Relaxed structures: V2H

In V2H, every V atom was replaced by Ti, Nb or Mo. Each began in the structure of V2H, and the atoms and the lattice relaxed within its symmetry.

V2H (C2/m), relaxed in r2SCAN (our DFT code):
{"group": "C2/m", "cell": {"a": 4.424, "b": 2.933, "c": 4.424, "beta": 97.16}, "sites": [["H", "2a", 0, 0, 0], ["V", "4i", 0.2302, 0.5, 0.2671]]}

V2H (C2/m), relaxed in rev-vdW-DF2 (VASP):
{"group": "C2/m", "cell": {"a": 4.414, "b": 2.938, "c": 4.427, "beta": 97.16}, "sites": [["H", "2a", 0, 0, 0], ["V", "4i", 0.2296, 0.5, 0.269]]}

V2H (C2/m), relaxed in N12 (VASP):
{"group": "C2/m", "cell": {"a": 4.398, "b": 2.917, "c": 4.384, "beta": 97.24}, "sites": [["H", "2a", 0, 0, 0], ["V", "4i", 0.2298, 0.5, 0.2651]]}

V2H (C2/m), relaxed in HSE06 (our DFT code):
{"group": "C2/m", "cell": {"a": 4.393, "b": 2.946, "c": 4.363, "beta": 97.45}, "sites": [["H", "2a", 0, 0, 0], ["V", "4i", 0.2325, 0.5, 0.2674]]}

V2H (C2/m), relaxed in HSEsol (our DFT code):
{"group": "C2/m", "cell": {"a": 4.358, "b": 2.922, "c": 4.332, "beta": 97.48}, "sites": [["H", "2a", 0, 0, 0], ["V", "4i", 0.2322, 0.5, 0.2676]]}

Ti2H (C2/m), relaxed in r2SCAN (our DFT code):
{"group": "C2/m", "cell": {"a": 5.069, "b": 2.926, "c": 5.088, "beta": 109.36}, "sites": [["H", "2a", 0, 0, 0], ["Ti", "4i", 0.2475, 0, 0.7427]]}

Ti2H (started in C2/m), relaxed in PBEsol (our DFT code) (doubtful: it relaxed to a cell whose proportions differ from the given one's by over 8%):
{"group": "R-3m", "cell": {"a": 2.897, "c": 14.283}, "sites": [["H", "3a", 0, 0, 0], ["Ti", "6c", 0, 0, 0.2469]]}

Ti2H (C2/m), relaxed in N12 (VASP):
{"group": "C2/m", "cell": {"a": 5.013, "b": 2.897, "c": 5.033, "beta": 109.28}, "sites": [["H", "2a", 0, 0, 0], ["Ti", "4i", 0.2475, 0, 0.7423]]}

Ti2H (C2/m), relaxed in HSE06 (our DFT code):
{"group": "C2/m", "cell": {"a": 5.054, "b": 2.919, "c": 5.072, "beta": 109.34}, "sites": [["H", "2a", 0, 0, 0], ["Ti", "4i", 0.2484, 0, 0.744]]}

Ti2H (C2/m), relaxed in HSEsol (our DFT code):
{"group": "C2/m", "cell": {"a": 5.01, "b": 2.896, "c": 5.026, "beta": 109.26}, "sites": [["H", "2a", 0, 0, 0], ["Ti", "4i", 0.2481, 0, 0.7434]]}

Nb2H (C2/m), unstable to distortion according to a learned potential, relaxed in PBEsol (our DFT code):
{"group": "C2/m", "cell": {"a": 4.799, "b": 3.233, "c": 4.867, "beta": 96.98}, "sites": [["H", "2a", 0, 0, 0], ["Nb", "4i", 0.2317, 0.5, 0.2633]]}

Nb2H (C2/m), unstable to distortion according to a learned potential, relaxed in rev-vdW-DF2 (VASP):
{"group": "C2/m", "cell": {"a": 4.849, "b": 3.263, "c": 4.905, "beta": 96.93}, "sites": [["H", "2a", 0, 0, 0], ["Nb", "4i", 0.2322, 0.5, 0.264]]}

Nb2H (C2/m), unstable to distortion according to a learned potential, relaxed in N12 (VASP):
{"group": "C2/m", "cell": {"a": 4.848, "b": 3.237, "c": 4.83, "beta": 96.65}, "sites": [["H", "2a", 0, 0, 0], ["Nb", "4i", 0.2333, 0.5, 0.2616]]}

Nb2H (C2/m), unstable to distortion according to a learned potential, relaxed in HSE06 (our DFT code):
{"group": "C2/m", "cell": {"a": 4.842, "b": 3.257, "c": 4.848, "beta": 96.81}, "sites": [["H", "2a", 0, 0, 0], ["Nb", "4i", 0.234, 0.5, 0.2629]]}

Nb2H (C2/m), unstable to distortion according to a learned potential, relaxed in HSEsol (our DFT code):
{"group": "C2/m", "cell": {"a": 4.807, "b": 3.236, "c": 4.823, "beta": 96.88}, "sites": [["H", "2a", 0, 0, 0], ["Nb", "4i", 0.2337, 0.5, 0.2629]]}

Mo2H (C2/m), relaxed in r2SCAN (our DFT code):
{"group": "C2/m", "cell": {"a": 4.604, "b": 3.091, "c": 4.781, "beta": 99.08}, "sites": [["H", "2a", 0, 0, 0], ["Mo", "4i", 0.2054, 0.5, 0.2704]]}

Mo2H (C2/m), relaxed in PBEsol (our DFT code):
{"group": "C2/m", "cell": {"a": 4.583, "b": 3.068, "c": 4.747, "beta": 99.09}, "sites": [["H", "2a", 0, 0, 0], ["Mo", "4i", 0.202, 0.5, 0.2691]]}

Mo2H (C2/m), relaxed in N12 (VASP):
{"group": "C2/m", "cell": {"a": 4.601, "b": 3.073, "c": 4.75, "beta": 98.68}, "sites": [["H", "2a", 0, 0, 0], ["Mo", "4i", 0.2068, 0.5, 0.2702]]}

Mo2H (C2/m), relaxed in HSE06 (our DFT code):
{"group": "C2/m", "cell": {"a": 4.58, "b": 3.075, "c": 4.768, "beta": 99.42}, "sites": [["H", "2a", 0, 0, 0], ["Mo", "4i", 0.2065, 0.5, 0.2722]]}

Mo2H (C2/m), relaxed in HSEsol (our DFT code):
{"group": "C2/m", "cell": {"a": 4.549, "b": 3.058, "c": 4.743, "beta": 99.48}, "sites": [["H", "2a", 0, 0, 0], ["Mo", "4i", 0.2054, 0.5, 0.2716]]}

Mo2H (C2/m), held on the lattice of V2H, relaxed in r2SCAN (our DFT code):
{"group": "C2/m", "cell": {"a": 4.423, "b": 2.933, "c": 4.425, "beta": 97.17}, "sites": [["H", "2a", 0, 0, 0], ["Mo", "4i", 0.2038, 0.5, 0.2642]]}

Mo2H (C2/m), held on the lattice of V2H, relaxed in PBEsol (our DFT code):
{"group": "C2/m", "cell": {"a": 4.38, "b": 2.92, "c": 4.403, "beta": 97.18}, "sites": [["H", "2a", 0, 0, 0], ["Mo", "4i", 0.2002, 0.5, 0.2637]]}

Mo2H (C2/m), held on the lattice of V2H, relaxed in N12 (VASP):
{"group": "C2/m", "cell": {"a": 4.398, "b": 2.917, "c": 4.384, "beta": 97.25}, "sites": [["H", "2a", 0, 0, 0], ["Mo", "4i", 0.2047, 0.5, 0.2639]]}

Mo2H (C2/m), held on the lattice of V2H, relaxed in HSE06 (our DFT code):
{"group": "C2/m", "cell": {"a": 4.392, "b": 2.947, "c": 4.364, "beta": 97.46}, "sites": [["H", "2a", 0, 0, 0], ["Mo", "4i", 0.2066, 0.5, 0.2646]]}

Mo2H (C2/m), held on the lattice of V2H, relaxed in HSEsol (our DFT code):
{"group": "C2/m", "cell": {"a": 4.358, "b": 2.923, "c": 4.332, "beta": 97.5}, "sites": [["H", "2a", 0, 0, 0], ["Mo", "4i", 0.2054, 0.5, 0.2642]]}
